Relaxed structures: CoNiSn2

A uniaxial stress strained CoNiSn2 along [100]. Positive strain is tensile. Indices refer to the conventional cell of the ordered crystal (Pmm2). On the tetragonal axes of the simpler crystal in which Co and Ni aren't told apart, [100] is of the type <100>. The atoms and the rest of the lattice relaxed, so that the only stress is the imposed one.

CoNiSn2 (Pmm2), -1.2% uniaxial strain along [100], spin-polarized, relaxed in PBE:
{"group": "Pmm2", "cell": {"a": 3.38, "b": 3.738, "c": 5.299}, "sites": [["Co", "1a", 0, 0, 0.3373], ["Ni", "1d", 0.5, 0.5, 0.6623], ["Sn", "1a", 0, 0, 0.8199], ["Sn", "1d", 0.5, 0.5, 0.1805]]}

CoNiSn2 (Pmm2), +1.2% uniaxial strain along [100], spin-polarized, relaxed in PBE:
{"group": "Pmm2", "cell": {"a": 3.462, "b": 3.665, "c": 5.29}, "sites": [["Co", "1a", 0, 0, 0.3374], ["Ni", "1d", 0.5, 0.5, 0.6623], ["Sn", "1a", 0, 0, 0.8203], ["Sn", "1d", 0.5, 0.5, 0.18]]}

CoNiSn2 (Pmm2), +2.4% uniaxial strain along [100], spin-polarized, relaxed in PBE:
{"group": "Pmm2", "cell": {"a": 3.503, "b": 3.623, "c": 5.29}, "sites": [["Co", "1a", 0, 0, 0.3372], ["Ni", "1d", 0.5, 0.5, 0.6624], ["Sn", "1a", 0, 0, 0.8203], ["Sn", "1d", 0.5, 0.5, 0.1801]]}

CoNiSn2 (Pmm2), +2.4% uniaxial strain along [100], other dimensions held, spin-polarized, relaxed in PBE:
{"group": "Pmm2", "cell": {"a": 3.503, "b": 3.703, "c": 5.294}, "sites": [["Co", "1a", 0, 0, 0.3358], ["Ni", "1d", 0.5, 0.5, 0.6641], ["Sn", "1a", 0, 0, 0.8198], ["Sn", "1d", 0.5, 0.5, 0.1803]]}
